Pd4ZnO8 (R-3m)

Pd4ZnO8 was derived from Ni4ZnO8 (R-3m) by replacing Ni by Pd.

Method
VASP relaxed the cell in r2SCAN, with PBE PAW potentials (O, Zn, Pd), a 520 eV cutoff, Gaussian smearing of 0.1 eV. A copy was also relaxed with the machine-learned potential CHGNet 0.3.0.

Computing times, on virtual CPUs of a shared Intel Xeon server
Method | k-points | One run
r2SCAN (VASP) | 7×7×7 | not given
r2SCAN-L (VASP) | 7×7×7 | not given
CHGNet 0.3.0 | n/a | under 1 s on 1 CPU
PBEsol+DMFT (w2dynamics) | 6×6×6 | 14 min on 8 CPUs
One run is the wall time to compute the 13-atom cell from scratch, at fixed geometry with those k-points, plus any analysis of its bands, orbitals and charges, which differs between methods. DMFT's k-points and times are for primitive cells, which can have fewer atoms, and one run covers its bands and all the iterations of its loop.

The density of states is a broadened average over interpolated bands, and can be 20% or more from the value at the Fermi level itself.

Structure
The crystal is trigonal (R-3m). Its primitive cell in extended XYZ format, in Å:
13
Lattice="3.0791 1.7777 4.9335 -3.0791 1.7777 4.9335 0 -3.5554 4.9335" pbc="T T T"
O 0 0 3.455
O 0 0 11.345
O -1.681 0.971 6.324
O 1.681 -0.971 8.477
O 0 -1.941 6.324
O 0 1.941 8.477
O 1.681 0.971 6.324
O -1.681 -0.971 8.477
Pd 0 0 7.4
Pd 0 -1.778 2.467
Pd 1.54 0.889 2.467
Pd -1.54 0.889 2.467
Zn 0 0 0

Stability
At 0 K, CHGNet 0.3.0 finds it unstable, with imaginary vibration at the zone centre (down to 213i cm⁻¹).

Properties
Property | r2SCAN | CHGNet 0.3.0
Formation energy (eV/atom) | −0.575 | n/a
Volume per atom (Å³) | 12.46 | 12.64
Density of states within 0.4 eV of E_F (states/eV per atom) | 0.57 | n/a

It has no band gap in r2SCAN, and the states at the Fermi level are mainly Pd d and O p. In Quantum ESPRESSO, PBEsol gives a formation energy of −0.474 eV/atom (while in VASP it gives −0.538 eV/atom). The hybrid HSE06 in the program VASP has no result, as it failed a test of convergence. Dynamical mean-field theory (PBEsol+DMFT in w2dynamics; U = 5.2 eV and J = 0.7 eV on Pd d; a static U of 8 eV on O p) describes the paramagnet at 600 K. Such results depend on U and J, and a gap is typically 0.6 eV off. The paramagnet is an insulator, whose states are 48% Pd d just below the gap and 0% just above. It has a gap of about 0.7 eV and unscreened d moments of up to 1.7 μB.